Crystal record: BaSrAgGe (R3m)

BaSrAgGe was built from BaSrCuGe (R3m) by replacing Cu by Ag.

Structure relaxed by r2SCAN in a DFT program. Relaxed separately: the hybrid HSE06.

Computing times, on virtual CPUs of a shared AMD EPYC server
Method | k-points | One run
r2SCAN | 10×10×10 | 2.1 min on 1 CPU
r2SCAN+SOC | 10×10×10 | 2.2 min on 2 CPUs
HSE06 | 8×8×8 | 49 s on 8 CPUs
HISS | 8×8×8 | 67 s on 8 CPUs
One run is the wall time to compute the 4-atom cell from scratch, at fixed geometry with those k-points, plus any analysis of its bands, orbitals and charges, which differs between methods.

The plasma energy is the unscreened one, from the bands' slopes on the Fermi surface, which was sampled on a fine grid of its own, and not on the k-mesh. It is not the plasmon's energy, which is shifted by transitions between bands. Among metals that have been measured, Drude fits to optical data mostly come within 10% of such values for simple and noble metals. They are up to about 40% lower for transition metals and their compounds, and lower still for strongly correlated ones. The mean over directions is a root mean square, and can be far from the value in any one direction: here the values in the basal plane and along c differ by a factor of up to 3.1. The product ρλ of resistivity and mean free path follows from the Fermi surface alone, which was sampled on a fine grid of its own, and not on the k-mesh. It assumes one mean free path λ for all electrons, and gives neither ρ nor λ by itself. The smaller it is, the less resistivity a thin film's or wire's surfaces add. As a guide to real films it is rough: among metals that have been measured, fits to resistivity against thickness match it for some, and are larger for most, at times tenfold. The mean over directions is a harmonic one, and can be far from the value in any one direction: here the values in the basal plane and along c differ by a factor of up to 7.8. HSE06 tends to make a metal's bands too wide and its moments too large, so a GGA is often nearer to measurement.

Formation energy (eV/atom): r2SCAN gives −0.433, HSE06 gives −0.404
Volume per atom (Å³): r2SCAN gives 39.29, HSE06 gives 40.02
Drude plasma energy (mean over directions), in eV: r2SCAN gives 2.17
Resistivity times mean free path, ρλ (mean over directions), in 10⁻¹⁶ Ω m²: r2SCAN gives 34.3

It has no band gap in r2SCAN. It has none in HSE06 or HISS either.

At 0 K, r2SCAN finds no imaginary vibration in a supercell of 256 atoms.

{"space_group": "R3m (No. 160, hexagonal axes)", "abc_angstrom": [4.624, 4.624, 25.464], "angles": [90, 90, 120], "sites": [["Ag", "3a", 0, 0, 0.7557], ["Ge", "3a", 0, 0, 0.4193], ["Sr", "3a", 0, 0, 0.1638], ["Ba", "3a", 0, 0, 0.0034]]}